Triclinic In4PAsSb2 from first principles

This crystal was modelled from Ga4PAsSb2 (Cm; itself made from In2AsSb by substitution) by rearranging the P and Sb atoms into a pattern of space group P1, then replacing Ga by In.

VASP relaxed the cell in PBE, with PBE PAW potentials (P, As, In_d, Sb), a 450 eV cutoff, Gaussian smearing of 0.02 eV. A copy was also relaxed with the machine-learned potential PET-OMat-S.

Computing times, on virtual CPUs of a shared server
Method | k-points | One run
PBE (VASP) | 4×3×3 | 4.2 min on 6 CPUs
PET-OMat-S | n/a | under 1 s on 1 CPU
One run is the wall time to compute the 16-atom cell from scratch, at fixed geometry with those k-points, plus any analysis of its bands, orbitals and charges, which differs between methods.

The formation energy's elemental references include orthorhombic P.

Property | Method and value
Formation energy (eV/atom) | PBE gives −0.146, PET-OMat-S gives −0.146
Volume per atom (Å³) | PBE gives 32.07, PET-OMat-S gives 32.11
Bulk modulus (GPa) | PET-OMat-S gives 43

It has no band gap in PBE.

At 0 K, PET-OMat-S finds no imaginary vibration at the zone centre.

The crystal is triclinic (P1). Its primitive cell in POSCAR format:
In4PAsSb2
1.0
7.7782 0.0005 0.0002
2.6084 4.5006 -7.336
-2.6107 4.4939 7.332
P Sb In As
2 4 8 2
Direct
0.3836 0.9337 0.0657
0.8735 0.6936 0.3167
0.3723 0.4429 0.0666
0.878 0.1861 0.3132
0.8723 0.1834 0.8098
0.8741 0.6901 0.8124
0.028 0.9949 0.0066
0.9862 0.5122 0.0188
0.5145 0.7614 0.2556
0.4901 0.2377 0.2485
0.0114 0.9802 0.4918
0.0029 0.5091 0.4902
0.4793 0.2452 0.7333
0.4872 0.758 0.7551
0.3761 0.9305 0.5565
0.3706 0.441 0.559